Relaxed structures: RuP4

In RuP4, every P atom was replaced by As or Sb. Each began in the structure of RuP4, and the atoms and the lattice relaxed within its symmetry.

RuP4 (P21/c), relaxed in PBE (VASP):
{"group": "P2_1/c", "cell": {"a": 4.71, "b": 4.701, "c": 7.15, "beta": 99.44}, "sites": [["P", "4e", 0.2139, 0.1915, 0.7484], ["P", "4e", 0.379, 0.6501, 0.0886], ["Ru", "2a", 0, 0, 0]]}

RuP4 (P21/c), relaxed in LAK (VASP):
{"group": "P2_1/c", "cell": {"a": 4.754, "b": 4.739, "c": 7.198, "beta": 99.35}, "sites": [["P", "4e", 0.219, 0.192, 0.7489], ["P", "4e", 0.3842, 0.6428, 0.0907], ["Ru", "2a", 0, 0, 0]]}

RuSb4 (P21/c), relaxed in PBE (VASP):
{"group": "P2_1/c", "cell": {"a": 5.774, "b": 5.701, "c": 7.979, "beta": 100.73}, "sites": [["Ru", "2a", 0, 0, 0], ["Sb", "4e", 0.1848, 0.198, 0.7492], ["Sb", "4e", 0.3484, 0.6863, 0.0732]]}

RuSb4 (P21/c), relaxed in LAK (VASP):
{"group": "P2_1/c", "cell": {"a": 5.775, "b": 5.761, "c": 8.305, "beta": 100.19}, "sites": [["Ru", "2a", 0, 0, 0], ["Sb", "4e", 0.1832, 0.1959, 0.7481], ["Sb", "4e", 0.3584, 0.6772, 0.08]]}
